Crystal record: YGa5N6 (Cm)

YGa5N6 was built from InGa5N6 (Cm; itself made from GaN by substitution) by replacing In by Y.

Method
The geometry is from PBEsol (VASP, 520 eV cutoff) under symmetry constraints. Single-point runs followed with the hybrid PBE0@PBE (GPAW). Values from the machine-learned potential MACE-MPA-0 follow a separate relaxation.

Computing times, on virtual CPUs of a shared server
Method | k-points | One run
PBEsol (VASP) | 9×9×4 | not given
r2SCAN (GPAW) | 9×9×4 | 20 min on 8 CPUs
PBE0@PBE (GPAW) | 5×5×2 | 6.9 min on 4 CPUs
MACE-MPA-0 | n/a | under 1 s on 1 CPU
One run is the wall time to compute the 12-atom cell from scratch, at fixed geometry with those k-points, plus any analysis of its bands, orbitals and charges, which differs between methods.

Structure
data_YGa5N6
_symmetry_space_group_name_H-M 'Cm'
_symmetry_Int_Tables_number 8
_cell_length_a 12.015
_cell_length_b 3.276
_cell_length_c 7.782
_cell_angle_alpha 90
_cell_angle_beta 104.74
_cell_angle_gamma 90
loop_
_atom_site_label
_atom_site_fract_x
_atom_site_fract_y
_atom_site_fract_z
N1 0.2747 0 0.4246
N2 0.3201 0 0.018
N3 0.9285 0 0.7403
N4 0.9762 0 0.3611
N5 0.5945 0 0.0336
N6 0.652 0 0.6758
Ga1 0.388 0 0.2873
Ga2 0.0543 0 0.6163
Ga3 0.7826 0 0.562
Ga4 0.7251 0 0.9333
Ga5 0.4418 0 0.8815
Y1 0.1121 0 0.2164

Y has 4 N at 2.14 to 2.21 Å; Ga has 4 N at 1.91 to 2.05 Å.

Stability
At 0 K, MACE-MPA-0 finds no imaginary vibration in a supercell of 48 atoms.

Properties
Property | Method and value
Band gap (eV) | PBEsol gives 1.59, PBE0@PBE gives 3.48
Formation energy (eV/atom) | PBEsol gives −0.699, MACE-MPA-0 gives −0.615
Volume per atom (Å³) | PBEsol gives 12.34, MACE-MPA-0 gives 12.56
Bulk modulus (GPa) | MACE-MPA-0 gives 132
Harmonic-mean electron mass (m_e) | PBEsol gives 0.175
Harmonic-mean hole mass (m_e) | PBEsol gives 1.41

In PBEsol the gap is indirect; the valence edge is mainly N p; the conduction edge is mainly N s and Ga s.